Relaxed structures: Ta2Nb4AsP5

A uniaxial stress strained Ta2Nb4AsP5 along [001]. Positive strain is tensile. Indices refer to the conventional cell of the ordered crystal (Cm). The atoms and the rest of the lattice relaxed, so that the only stress is the imposed one.

Ta2Nb4AsP5 (Cm), relaxed in TPSS (VASP):
{"group": "Cm", "cell": {"a": 11.888, "b": 3.349, "c": 10.123, "beta": 106.47}, "sites": [["As", "2a", 0.3299, 0, 0.2768], ["Nb", "2a", 0.0016, 0.5, 0.5037], ["Nb", "2a", 0.0023, 0.5, 0.1648], ["Nb", "2a", 0.2473, 0.5, 0.4231], ["Nb", "2a", 0.2483, 0.5, 0.0751], ["P", "2a", 0.0807, 0, 0.3613], ["P", "2a", 0.0821, 0, 0.0251], ["P", "2a", 0.0841, 0, 0.6957], ["P", "2a", 0.3333, 0, 0.613], ["P", "2a", 0.3344, 0, 0.9429], ["Ta", "2a", 0.0005, 0.5, 0.8327], ["Ta", "2a", 0.2513, 0.5, 0.751]]}

Ta2Nb4AsP5 (Cm), -1% uniaxial strain along [001], relaxed in PBE (GPAW):
{"group": "Cm", "cell": {"a": 11.985, "b": 3.365, "c": 10.028, "beta": 106.17}, "sites": [["As", "2a", 0.3301, 0, 0.2768], ["Nb", "2a", 0.0017, 0.5, 0.5035], ["Nb", "2a", 0.0023, 0.5, 0.1651], ["Nb", "2a", 0.2465, 0.5, 0.4227], ["Nb", "2a", 0.2474, 0.5, 0.075], ["P", "2a", 0.0814, 0, 0.3615], ["P", "2a", 0.0827, 0, 0.0258], ["P", "2a", 0.0846, 0, 0.6953], ["P", "2a", 0.3334, 0, 0.6124], ["P", "2a", 0.3345, 0, 0.9436], ["Ta", "2a", 0.0003, 0.5, 0.8327], ["Ta", "2a", 0.2508, 0.5, 0.7508]]}

Ta2Nb4AsP5 (Cm), -0.5% uniaxial strain along [001], relaxed in PBE (GPAW):
{"group": "Cm", "cell": {"a": 11.966, "b": 3.359, "c": 10.078, "beta": 106.27}, "sites": [["As", "2a", 0.3301, 0, 0.2768], ["Nb", "2a", 0.0016, 0.5, 0.5035], ["Nb", "2a", 0.0022, 0.5, 0.165], ["Nb", "2a", 0.2468, 0.5, 0.4229], ["Nb", "2a", 0.2477, 0.5, 0.0751], ["P", "2a", 0.0812, 0, 0.3614], ["P", "2a", 0.0825, 0, 0.0257], ["P", "2a", 0.0843, 0, 0.6953], ["P", "2a", 0.3334, 0, 0.6125], ["P", "2a", 0.3345, 0, 0.9435], ["Ta", "2a", 0.0003, 0.5, 0.8327], ["Ta", "2a", 0.251, 0.5, 0.7509]]}

Ta2Nb4AsP5 (Cm), +0.5% uniaxial strain along [001], relaxed in PBE (GPAW):
{"group": "Cm", "cell": {"a": 11.939, "b": 3.346, "c": 10.179, "beta": 106.5}, "sites": [["As", "2a", 0.3301, 0, 0.2768], ["Nb", "2a", 0.0014, 0.5, 0.5035], ["Nb", "2a", 0.0022, 0.5, 0.1649], ["Nb", "2a", 0.2472, 0.5, 0.423], ["Nb", "2a", 0.2483, 0.5, 0.0751], ["P", "2a", 0.0807, 0, 0.3614], ["P", "2a", 0.0823, 0, 0.0255], ["P", "2a", 0.0839, 0, 0.6953], ["P", "2a", 0.3335, 0, 0.6126], ["P", "2a", 0.3346, 0, 0.9434], ["Ta", "2a", 0.0003, 0.5, 0.8327], ["Ta", "2a", 0.2514, 0.5, 0.7509]]}

Ta2Nb4AsP5 (Cm), +1% uniaxial strain along [001], relaxed in PBE (GPAW):
{"group": "Cm", "cell": {"a": 11.93, "b": 3.34, "c": 10.23, "beta": 106.61}, "sites": [["As", "2a", 0.3301, 0, 0.2768], ["Nb", "2a", 0.0014, 0.5, 0.5035], ["Nb", "2a", 0.0022, 0.5, 0.1648], ["Nb", "2a", 0.2474, 0.5, 0.4231], ["Nb", "2a", 0.2485, 0.5, 0.0751], ["P", "2a", 0.0805, 0, 0.3614], ["P", "2a", 0.0821, 0, 0.0255], ["P", "2a", 0.0837, 0, 0.6953], ["P", "2a", 0.3335, 0, 0.6127], ["P", "2a", 0.3347, 0, 0.9433], ["Ta", "2a", 0.0003, 0.5, 0.8328], ["Ta", "2a", 0.2515, 0.5, 0.7509]]}

Ta2Nb4AsP5 (Cm), +1% uniaxial strain along [001], relaxed in TPSS (VASP):
{"group": "Cm", "cell": {"a": 11.867, "b": 3.336, "c": 10.223, "beta": 106.68}, "sites": [["As", "2a", 0.3299, 0, 0.2768], ["Nb", "2a", 0.0015, 0.5, 0.5038], ["Nb", "2a", 0.0023, 0.5, 0.1648], ["Nb", "2a", 0.2477, 0.5, 0.4232], ["Nb", "2a", 0.2487, 0.5, 0.0751], ["P", "2a", 0.0803, 0, 0.3613], ["P", "2a", 0.0818, 0, 0.0249], ["P", "2a", 0.0837, 0, 0.6957], ["P", "2a", 0.3334, 0, 0.6132], ["P", "2a", 0.3346, 0, 0.9428], ["Ta", "2a", 0.0004, 0.5, 0.8327], ["Ta", "2a", 0.2516, 0.5, 0.7511]]}

Ta2Nb4AsP5 (Cm), +1% uniaxial strain along [001], other dimensions held, relaxed in PBE (GPAW):
{"group": "Cm", "cell": {"a": 11.961, "b": 3.353, "c": 10.23, "beta": 106.53}, "sites": [["As", "2a", 0.3301, 0, 0.2769], ["Nb", "2a", 0.0014, 0.5, 0.5035], ["Nb", "2a", 0.0021, 0.5, 0.1648], ["Nb", "2a", 0.2473, 0.5, 0.4232], ["Nb", "2a", 0.2483, 0.5, 0.0751], ["P", "2a", 0.0807, 0, 0.3614], ["P", "2a", 0.0822, 0, 0.0254], ["P", "2a", 0.0838, 0, 0.6953], ["P", "2a", 0.3335, 0, 0.6127], ["P", "2a", 0.3346, 0, 0.9433], ["Ta", "2a", 0.0003, 0.5, 0.8327], ["Ta", "2a", 0.2514, 0.5, 0.751]]}
